Relaxed structures: MgZn6Se7

Biaxial strain was applied to MgZn6Se7 in the (0001) plane. Positive strain is tensile. Indices refer to the conventional cell of the ordered crystal (R3m). On the cubic axes of the simpler crystal in which Mg and Zn aren't told apart, (0001) is of the type {111}. The atoms and the rest of the lattice relaxed, so that the only stress is the imposed one.

MgZn6Se7 (R3m), -0.8% biaxial strain in the (0001) plane, relaxed in PBE (VASP):
{"group": "R3m", "cell": {"a": 4.047, "c": 70.435}, "sites": [["Mg", "3a", 0, 0, 0.1427], ["Se", "3a", 0, 0, 0.1058], ["Se", "3a", 0, 0, 0.2506], ["Se", "3a", 0, 0, 0.3919], ["Se", "3a", 0, 0, 0.5369], ["Se", "3a", 0, 0, 0.6781], ["Se", "3a", 0, 0, 0.8232], ["Se", "3a", 0, 0, 0.9644], ["Zn", "3a", 0, 0, 0.2859], ["Zn", "3a", 0, 0, 0.4271], ["Zn", "3a", 0, 0, 0.5721], ["Zn", "3a", 0, 0, 0.7134], ["Zn", "3a", 0, 0, 0.8584], ["Zn", "3a", 0, 0, 0.9996]]}

MgZn6Se7 (R3m), +0.8% biaxial strain in the (0001) plane, relaxed in PBE (VASP):
{"group": "R3m", "cell": {"a": 4.112, "c": 69.737}, "sites": [["Mg", "3a", 0, 0, 0.8571], ["Se", "3a", 0, 0, 0.0358], ["Se", "3a", 0, 0, 0.1771], ["Se", "3a", 0, 0, 0.322], ["Se", "3a", 0, 0, 0.4633], ["Se", "3a", 0, 0, 0.6083], ["Se", "3a", 0, 0, 0.7496], ["Se", "3a", 0, 0, 0.8944], ["Zn", "3a", 0, 0, 0.0002], ["Zn", "3a", 0, 0, 0.1415], ["Zn", "3a", 0, 0, 0.2864], ["Zn", "3a", 0, 0, 0.4277], ["Zn", "3a", 0, 0, 0.5727], ["Zn", "3a", 0, 0, 0.7139]]}

MgZn6Se7 (R3m), +1.6% biaxial strain in the (0001) plane, relaxed in PBE (VASP):
{"group": "R3m", "cell": {"a": 4.145, "c": 69.398}, "sites": [["Mg", "3a", 0, 0, 0.143], ["Se", "3a", 0, 0, 0.1056], ["Se", "3a", 0, 0, 0.2503], ["Se", "3a", 0, 0, 0.3916], ["Se", "3a", 0, 0, 0.5366], ["Se", "3a", 0, 0, 0.6779], ["Se", "3a", 0, 0, 0.8227], ["Se", "3a", 0, 0, 0.9641], ["Zn", "3a", 0, 0, 0.2862], ["Zn", "3a", 0, 0, 0.4274], ["Zn", "3a", 0, 0, 0.5724], ["Zn", "3a", 0, 0, 0.7137], ["Zn", "3a", 0, 0, 0.8586], ["Zn", "3a", 0, 0, 0.9999]]}

MgZn6Se7 (R3m), +1.6% biaxial strain in the (0001) plane, other dimensions held, relaxed in PBE (VASP):
{"group": "R3m", "cell": {"a": 4.145, "c": 70.082}, "sites": [["Mg", "3a", 0, 0, 0.143], ["Se", "3a", 0, 0, 0.1056], ["Se", "3a", 0, 0, 0.2504], ["Se", "3a", 0, 0, 0.3917], ["Se", "3a", 0, 0, 0.5366], ["Se", "3a", 0, 0, 0.6779], ["Se", "3a", 0, 0, 0.8229], ["Se", "3a", 0, 0, 0.9642], ["Zn", "3a", 0, 0, 0.2861], ["Zn", "3a", 0, 0, 0.4273], ["Zn", "3a", 0, 0, 0.5723], ["Zn", "3a", 0, 0, 0.7136], ["Zn", "3a", 0, 0, 0.8585], ["Zn", "3a", 0, 0, 0.9998]]}
